Relaxed structures: Cd2HgF6

Biaxial strain was applied to Cd2HgF6 in the (100) plane. Positive strain is tensile. Indices refer to the conventional cell of the ordered crystal (Immm). On the cubic axes of the simpler crystal in which Cd and Hg aren't told apart, (100) is of the type {110}. The atoms and the rest of the lattice relaxed, so that the only stress is the imposed one.

Cd2HgF6 (Immm), -2% biaxial strain in the (100) plane, relaxed in LDA (Quantum ESPRESSO):
{"group": "Immm", "cell": {"a": 3.891, "b": 5.26, "c": 11.132}, "sites": [["Cd", "4i", 0, 0, 0.3326], ["F", "4h", 0, 0.2448, 0.5], ["F", "8l", 0, 0.2573, 0.17], ["Hg", "2a", 0, 0, 0]]}

Cd2HgF6 (Immm), -1% biaxial strain in the (100) plane, relaxed in LDA (Quantum ESPRESSO):
{"group": "Immm", "cell": {"a": 3.84, "b": 5.314, "c": 11.246}, "sites": [["Cd", "4i", 0, 0, 0.3325], ["F", "4h", 0, 0.2429, 0.5], ["F", "8l", 0, 0.2558, 0.1699], ["Hg", "2a", 0, 0, 0]]}

Cd2HgF6 (Immm), +1% biaxial strain in the (100) plane, relaxed in LDA (Quantum ESPRESSO):
{"group": "Immm", "cell": {"a": 3.741, "b": 5.421, "c": 11.473}, "sites": [["Cd", "4i", 0, 0, 0.3322], ["F", "4h", 0, 0.2395, 0.5], ["F", "8l", 0, 0.2533, 0.1696], ["Hg", "2a", 0, 0, 0]]}

Cd2HgF6 (Immm), +2% biaxial strain in the (100) plane, relaxed in LDA (Quantum ESPRESSO):
{"group": "Immm", "cell": {"a": 3.695, "b": 5.475, "c": 11.587}, "sites": [["Cd", "4i", 0, 0, 0.3321], ["F", "4h", 0, 0.2381, 0.5], ["F", "8l", 0, 0.2523, 0.1695], ["Hg", "2a", 0, 0, 0]]}

Cd2HgF6 (Immm), +2% biaxial strain in the (100) plane, other dimensions held, relaxed in LDA (Quantum ESPRESSO):
{"group": "Immm", "cell": {"a": 3.79, "b": 5.475, "c": 11.587}, "sites": [["Cd", "4i", 0, 0, 0.3322], ["F", "4h", 0, 0.2404, 0.5], ["F", "8l", 0, 0.2538, 0.1697], ["Hg", "2a", 0, 0, 0]]}
